Relaxed structures: Y2Nb2N4SeS

The amount of C in Y2Nb2N4SeS was varied, by putting it in place of one N atom (3-fold site) in cells of 30 and 10 atoms. In each cell the atoms and the lattice relaxed.

Y2Nb2N4SeS (P-6m2), relaxed in PBEsol (VASP):
{"group": "P-6m2", "cell": {"a": 3.654, "c": 12.878}, "sites": [["N", "2h", "1/3", "2/3", 0.3464], ["N", "2i", "2/3", "1/3", 0.2124], ["Nb", "2i", "2/3", "1/3", 0.36], ["S", "1b", 0, 0, 0.5], ["Se", "1a", 0, 0, 0], ["Y", "2h", "1/3", "2/3", 0.1577]]}

C substituting for N (3-fold site) in Y2Nb2N4SeS (P-6m2), 8.33% C, relaxed in PBEsol (VASP):
{"group": "P31m", "cell": {"a": 6.333, "c": 12.938}, "sites": [["C", "1a", 0, 0, 0.3526], ["N", "1a", 0, 0, 0.6552], ["N", "2b", "1/3", "2/3", 0.3451], ["N", "2b", "1/3", "2/3", 0.6532], ["N", "3c", 0, 0.3314, 0.2114], ["N", "3c", 0, 0.3336, 0.7877], ["Nb", "3c", 0, 0.3318, 0.6405], ["Nb", "3c", 0, 0.3412, 0.3592], ["S", "3c", 0, 0.6711, 0.5019], ["Se", "3c", 0, 0.6657, 0.9993], ["Y", "1a", 0, 0, 0.1553], ["Y", "1a", 0, 0, 0.842], ["Y", "2b", "1/3", "2/3", 0.1577], ["Y", "2b", "1/3", "2/3", 0.8414]]}

C substituting for N (3-fold site) in Y2Nb2N4SeS (P-6m2), 25% C, spin-polarized, relaxed in PBEsol (VASP):
10
Lattice="3.6837 0 0 -1.8418 3.1902 0 0 0 12.8851" pbc="T T T"
Y 0 2.127 2.003
N 1.842 1.063 2.709
C 0 2.127 4.529
Nb 1.842 1.063 4.637
S 0 0 6.5
Nb 1.842 1.063 8.242
N 0 2.127 8.412
N 1.842 1.063 10.143
Y 0 2.127 10.835
Se 0 0 12.857
